Relaxed structures: Cu2CdSiS4

In Cu2CdSiS4, every S atom was replaced by O or Se. Each began in the structure of Cu2CdSiS4, and the atoms and the lattice relaxed within its symmetry.

Cu2CdSiO4 (Ama2), unstable to distortion according to a learned potential, relaxed in PBEsol:
{"group": "Ama2", "cell": {"a": 5.705, "b": 5.748, "c": 11.581}, "sites": [["Cd", "4b", 0.25, 0.1851, 0.7554], ["Cu", "4a", 0, 0, 0.4717], ["Cu", "4b", 0.25, 0.2124, 0.2314], ["O", "4b", 0.25, 0.0003, 0.9503], ["O", "4b", 0.25, 0.0161, 0.3609], ["O", "8c", 0.0028, 0.2421, 0.1012], ["Si", "4a", 0, 0, 0.0278]]}

Cu2CdSiSe4 (Ama2), relaxed in PBEsol:
{"group": "Ama2", "cell": {"a": 8.284, "b": 7.859, "c": 10.938}, "sites": [["Cd", "4b", 0.25, 0.2768, 0.7523], ["Cu", "4a", 0, 0, 0.0064], ["Cu", "4b", 0.25, 0.2303, 0.2548], ["Se", "4b", 0.25, 0.0223, 0.1036], ["Se", "4b", 0.25, 0.4832, 0.1174], ["Se", "8c", 0.0178, 0.2455, 0.3822], ["Si", "4a", 0, 0, 0.5011]]}

Cu2CdSiSe4 (Ama2), held on the lattice of Cu2CdSiS4, relaxed in r2SCAN:
{"group": "Ama2", "cell": {"a": 7.53, "b": 7.473, "c": 11.349}, "sites": [["Cd", "4b", 0.25, 0.2843, 0.7505], ["Cu", "4a", 0, 0, 0.0038], ["Cu", "4b", 0.25, 0.2431, 0.2524], ["Se", "4b", 0.25, 0.0308, 0.1106], ["Se", "4b", 0.25, 0.4903, 0.1174], ["Se", "8c", 0.0175, 0.2508, 0.3857], ["Si", "4a", 0, 0, 0.4938]]}

Cu2CdSiSe4 (Ama2), held on the lattice of Cu2CdSiS4, relaxed in PBEsol:
{"group": "Ama2", "cell": {"a": 7.56, "b": 7.404, "c": 11.052}, "sites": [["Cd", "4b", 0.25, 0.3024, 0.7538], ["Cu", "4a", 0, 0, 0.9971], ["Cu", "4b", 0.25, 0.2393, 0.2513], ["Se", "4b", 0.25, 0.0363, 0.101], ["Se", "4b", 0.25, 0.497, 0.1271], ["Se", "8c", 0.0187, 0.246, 0.3838], ["Si", "4a", 0, 0, 0.5022]]}
